Relaxed structures: BaCaMg4As4

In BaCaMg4As4, every Mg atom was replaced by Zn or Cd. Each began in the structure of BaCaMg4As4, and the atoms and the lattice relaxed within its symmetry.

BaCaMg4As4 (Cmmm), unstable to distortion according to a learned potential, relaxed in r2SCAN (VASP):
{"group": "Cmmm", "cell": {"a": 6.026, "b": 13.563, "c": 6.017}, "sites": [["As", "4i", 0, 0.3666, 0], ["As", "4j", 0, 0.1325, 0.5], ["Ba", "2c", 0, 0.5, 0.5], ["Ca", "2a", 0, 0, 0], ["Mg", "8m", 0.25, 0.25, 0.2507]]}

BaCaMg4As4 (Cmmm), unstable to distortion according to a learned potential, relaxed in PBEsol+D3 (GPAW):
{"group": "Cmmm", "cell": {"a": 5.951, "b": 13.265, "c": 5.943}, "sites": [["As", "4i", 0, 0.3712, 0], ["As", "4j", 0, 0.128, 0.5], ["Ba", "2c", 0, 0.5, 0.5], ["Ca", "2a", 0, 0, 0], ["Mg", "8m", 0.25, 0.25, 0.2508]]}

BaCaMg4As4 (Cmmm), unstable to distortion according to a learned potential, relaxed in SCAN (VASP):
{"group": "Cmmm", "cell": {"a": 6.012, "b": 13.541, "c": 6.002}, "sites": [["As", "4i", 0, 0.3668, 0], ["As", "4j", 0, 0.1322, 0.5], ["Ba", "2c", 0, 0.5, 0.5], ["Ca", "2a", 0, 0, 0], ["Mg", "8m", 0.25, 0.25, 0.2508]]}

BaCaZn4As4 (Cmmm), relaxed in PBEsol (VASP):
{"group": "Cmmm", "cell": {"a": 5.69, "b": 13.217, "c": 5.637}, "sites": [["As", "4i", 0, 0.3674, 0], ["As", "4j", 0, 0.1283, 0.5], ["Ba", "2c", 0, 0.5, 0.5], ["Ca", "2a", 0, 0, 0], ["Zn", "8m", 0.25, 0.25, 0.2546]]}

BaCaCd4As4 (Cmmm), unstable to distortion according to a learned potential, relaxed in PBEsol (VASP):
{"group": "Cmmm", "cell": {"a": 6.017, "b": 13.501, "c": 5.996}, "sites": [["As", "4i", 0, 0.3826, 0], ["As", "4j", 0, 0.1156, 0.5], ["Ba", "2c", 0, 0.5, 0.5], ["Ca", "2a", 0, 0, 0], ["Cd", "8m", 0.25, 0.25, 0.2515]]}

BaCaCd4As4 (Cmmm), unstable to distortion according to a learned potential, relaxed in PBEsol+D3 (GPAW):
{"group": "Cmmm", "cell": {"a": 5.956, "b": 13.413, "c": 5.936}, "sites": [["As", "4i", 0, 0.383, 0], ["As", "4j", 0, 0.1155, 0.5], ["Ba", "2c", 0, 0.5, 0.5], ["Ca", "2a", 0, 0, 0], ["Cd", "8m", 0.25, 0.25, 0.2513]]}

BaCaCd4As4 (Cmmm), unstable to distortion according to a learned potential, relaxed in SCAN (VASP):
{"group": "Cmmm", "cell": {"a": 6.047, "b": 13.824, "c": 6.0}, "sites": [["As", "4i", 0, 0.3775, 0], ["As", "4j", 0, 0.1186, 0.5], ["Ba", "2c", 0, 0.5, 0.5], ["Ca", "2a", 0, 0, 0], ["Cd", "8m", 0.25, 0.25, 0.2536]]}
